Relaxed structures: InGa4AsSb4

One point defect at a time was put into InGa4AsSb4: Ga vacancy (site 4 of 4); As-on-Ga antisite (site 4 of 4); Cu interstitial. The perfect cell has 30 atoms. Its lattice was held, and the atoms relaxed.

InGa4AsSb4 (Cm), relaxed in r2SCAN:
{"group": "Cm", "cell": {"a": 14.33, "b": 4.333, "c": 10.618, "beta": 119.52}, "sites": [["As", "2a", 0.2011, 0, 0.547], ["Ga", "2a", 0.1112, 0.5, 0.4176], ["Ga", "2a", 0.1954, 0, 0.7766], ["Ga", "2a", 0.3922, 0, 0.607], ["Ga", "2a", 0.4996, 0.5, 0.0008], ["In", "2a", 0.3019, 0.5, 0.1964], ["Sb", "2a", 0.0931, 0.5, 0.1557], ["Sb", "2a", 0.2946, 0.5, 0.927], ["Sb", "2a", 0.4118, 0, 0.371], ["Sb", "2a", 0.4992, 0.5, 0.7507]]}

InGa4AsSb4 (Cm), relaxed in PBEsol:
{"group": "Cm", "cell": {"a": 14.278, "b": 4.319, "c": 10.577, "beta": 119.55}, "sites": [["As", "2a", 0.2007, 0, 0.5468], ["Ga", "2a", 0.1117, 0.5, 0.4183], ["Ga", "2a", 0.195, 0, 0.7763], ["Ga", "2a", 0.3916, 0, 0.6067], ["Ga", "2a", 0.5, 0.5, 0.0008], ["In", "2a", 0.3016, 0.5, 0.1957], ["Sb", "2a", 0.0933, 0.5, 0.1563], ["Sb", "2a", 0.2948, 0.5, 0.9271], ["Sb", "2a", 0.412, 0, 0.3715], ["Sb", "2a", 0.4993, 0.5, 0.7506]]}

A neutral Ga vacancy (site 4 of 4) in InGa4AsSb4 (Cm), 30-atom cell, relaxed in r2SCAN:
29
Lattice="-7.165 -6.4996 0.0079 -7.165 6.4996 0.0079 5.2211 0 -9.2458" pbc="T T T"
Ga -1.944 -2.09 -9.217
Ga -1.944 2.09 -9.217
Sb -1.427 -4.334 -7.802
Sb -1.427 4.334 -7.802
Sb -1.623 0 -7.597
In 1.187 0 -7.477
In -5.815 -2.006 -7.342
In -5.815 2.006 -7.342
Sb -5.135 -4.337 -5.806
Sb -5.135 4.337 -5.806
Sb -4.653 0 -5.674
Ga -2.503 -4.348 -5.312
Ga -2.503 4.348 -5.312
As -1.961 -2.172 -4.278
As -1.961 2.172 -4.278
As -9.048 0 -4.163
Ga -6.582 0 -3.753
Ga -6.744 -4.291 -3.662
Ga -6.744 4.291 -3.662
Sb 1.26 0 -2.363
Sb -5.854 -2.146 -2.318
Sb -5.854 2.146 -2.318
Ga -3.174 -2.196 -2.132
Ga -3.174 2.196 -2.132
Ga -10.375 0 -2.033
Sb -2.606 0 -0.706
Sb -9.736 -2.172 -0.632
Sb -9.736 2.172 -0.632
Ga -0.05 0 -0.01

A neutral Ga vacancy (site 4 of 4) in InGa4AsSb4 (Cm), 30-atom cell, relaxed in PBEsol:
29
Lattice="-7.1392 -6.4793 0.0097 -7.1392 6.4793 0.0097 5.2047 0 -9.2082" pbc="T T T"
Ga -1.925 -2.072 -9.162
Ga -1.925 2.072 -9.162
Sb -1.411 -4.324 -7.765
Sb -1.411 4.324 -7.765
Sb -1.649 0 -7.501
In 1.167 0 -7.441
In -5.777 -1.974 -7.294
In -5.777 1.974 -7.294
Sb -5.123 -4.322 -5.781
Sb -5.123 4.322 -5.781
Sb -4.534 0 -5.632
Ga -2.497 -4.328 -5.289
Ga -2.497 4.328 -5.289
As -1.981 -2.118 -4.301
As -1.981 2.118 -4.301
As -9.007 0 -4.148
Ga -6.537 0 -3.765
Ga -6.74 -4.279 -3.648
Ga -6.74 4.279 -3.648
Sb 1.26 0 -2.362
Sb -5.84 -2.139 -2.311
Sb -5.84 2.139 -2.311
Ga -3.167 -2.192 -2.134
Ga -3.167 2.192 -2.134
Ga -10.329 0 -2.02
Sb -2.613 0 -0.701
Sb -9.695 -2.171 -0.62
Sb -9.695 2.171 -0.62
Ga -0.054 0 -0.018

A neutral As-on-Ga antisite (site 4 of 4) in InGa4AsSb4 (Cm), 30-atom cell, relaxed in r2SCAN:
30
Lattice="-7.165 -6.4996 0.0079 -7.165 6.4996 0.0079 5.2211 0 -9.2458" pbc="T T T"
Ga -1.978 -2.205 -9.234
Ga -1.978 2.205 -9.234
Sb -1.445 0 -7.858
Sb -1.417 -4.354 -7.789
Sb -1.417 4.354 -7.789
In -5.798 -2.191 -7.423
In 1.338 0 -7.444
In -5.798 2.191 -7.423
Sb -5.145 -4.35 -5.808
Sb -5.144 0 -5.824
Sb -5.145 4.35 -5.808
Ga -2.53 -4.431 -5.372
Ga -2.53 4.431 -5.372
As -2.474 0 -5.319
As -1.92 -2.371 -4.162
As -9.05 0 -4.161
As -1.92 2.371 -4.162
Ga -6.672 -4.3 -3.637
Ga -6.618 0 -3.587
Ga -6.672 4.3 -3.637
Sb -5.859 -2.176 -2.278
Sb 1.256 0 -2.34
Sb -5.859 2.176 -2.278
Ga -3.195 -2.189 -2.061
Ga -10.388 0 -2.066
Ga -3.195 2.189 -2.061
Sb -9.745 -2.158 -0.665
Sb -2.561 0 -0.693
Sb -9.745 2.158 -0.665
Ga -0.006 0 -0.008

A neutral As-on-Ga antisite (site 4 of 4) in InGa4AsSb4 (Cm), 30-atom cell, relaxed in PBEsol:
30
Lattice="-7.1392 -6.4793 0.0097 -7.1392 6.4793 0.0097 5.2047 0 -9.2082" pbc="T T T"
Ga -1.967 -2.203 -9.191
Ga -1.967 2.203 -9.191
Sb -1.401 -4.341 -7.752
Sb -1.433 0 -7.826
Sb -1.401 4.341 -7.752
In -5.765 -2.184 -7.397
In 1.337 0 -7.408
In -5.765 2.184 -7.397
Sb -5.125 -4.333 -5.78
Sb -5.131 0 -5.797
Sb -5.125 4.333 -5.78
Ga -2.52 -4.409 -5.352
Ga -2.52 4.409 -5.352
As -2.469 0 -5.302
As -1.916 -2.336 -4.147
As -9.018 0 -4.146
As -1.916 2.336 -4.147
Ga -6.645 -4.295 -3.615
Ga -6.599 0 -3.566
Ga -6.645 4.295 -3.615
Sb -5.843 -2.17 -2.266
Sb 1.257 0 -2.324
Sb -5.843 2.17 -2.266
Ga -10.35 0 -2.06
Ga -3.192 -2.171 -2.05
Ga -3.192 2.171 -2.05
Sb -9.708 -2.155 -0.67
Sb -2.554 0 -0.679
Sb -9.708 2.155 -0.67
Ga -0.004 0 -0.002

A neutral Cu interstitial in InGa4AsSb4 (Cm), 30-atom cell, relaxed in r2SCAN:
31
Lattice="-7.165 -6.4996 0.0079 -7.165 6.4996 0.0079 5.2211 0 -9.2458" pbc="T T T"
Ga 5.211 0 -9.237
Cu -4.299 0 -8.314
Sb -1.421 -4.35 -7.79
Sb -1.48 0 -7.8
Sb -1.421 4.35 -7.79
In -5.813 -2.188 -7.406
In 1.338 0 -7.433
In -5.813 2.188 -7.406
Sb -5.125 -4.343 -5.808
Sb -5.109 0 -5.752
Sb -5.125 4.343 -5.808
Ga -2.513 -4.332 -5.362
Ga -2.513 4.332 -5.362
Ga -2.486 0 -5.318
As -1.89 -2.182 -4.186
As -9.086 0 -4.19
As -1.89 2.182 -4.186
Ga -6.639 -4.337 -3.629
Ga -6.702 0 -3.592
Ga -6.639 4.337 -3.629
Sb -5.871 -2.166 -2.314
Sb 1.295 0 -2.295
Sb -5.871 2.166 -2.314
Ga -3.211 -2.123 -2.097
Ga -10.363 0 -2.072
Ga -3.211 2.123 -2.097
Sb -9.708 -2.187 -0.693
Sb -2.564 0 -0.669
Sb -9.708 2.187 -0.693
Ga -7.147 -2.192 0.009
Ga -7.147 2.192 0.009

A neutral Cu interstitial in InGa4AsSb4 (Cm), 30-atom cell, relaxed in PBEsol:
31
Lattice="-7.1392 -6.4793 0.0097 -7.1392 6.4793 0.0097 5.2047 0 -9.2082" pbc="T T T"
Ga -1.915 -2.188 -9.194
Ga 5.195 0 -9.194
Ga -1.915 2.188 -9.194
Cu -4.249 0 -8.287
Sb -1.407 -4.338 -7.753
Sb -1.487 0 -7.762
Sb -1.407 4.338 -7.753
In -5.779 -2.172 -7.38
In 1.328 0 -7.401
In -5.779 2.172 -7.38
Sb -5.11 -4.326 -5.786
Sb -5.11 4.326 -5.786
Sb -5.088 0 -5.724
Ga -2.506 -4.319 -5.34
Ga -2.476 0 -5.286
Ga -2.506 4.319 -5.34
As -1.883 -2.178 -4.17
As -9.063 0 -4.172
As -1.883 2.178 -4.17
Ga -6.614 -4.324 -3.608
Ga -6.686 0 -3.577
Ga -6.614 4.324 -3.608
Sb -5.851 -2.157 -2.305
Sb 1.291 0 -2.283
Sb -5.851 2.157 -2.305
Ga -3.204 -2.112 -2.089
Ga -10.325 0 -2.051
Ga -3.204 2.112 -2.089
Sb -9.671 -2.185 -0.693
Sb -2.558 0 -0.662
Sb -9.671 2.185 -0.693
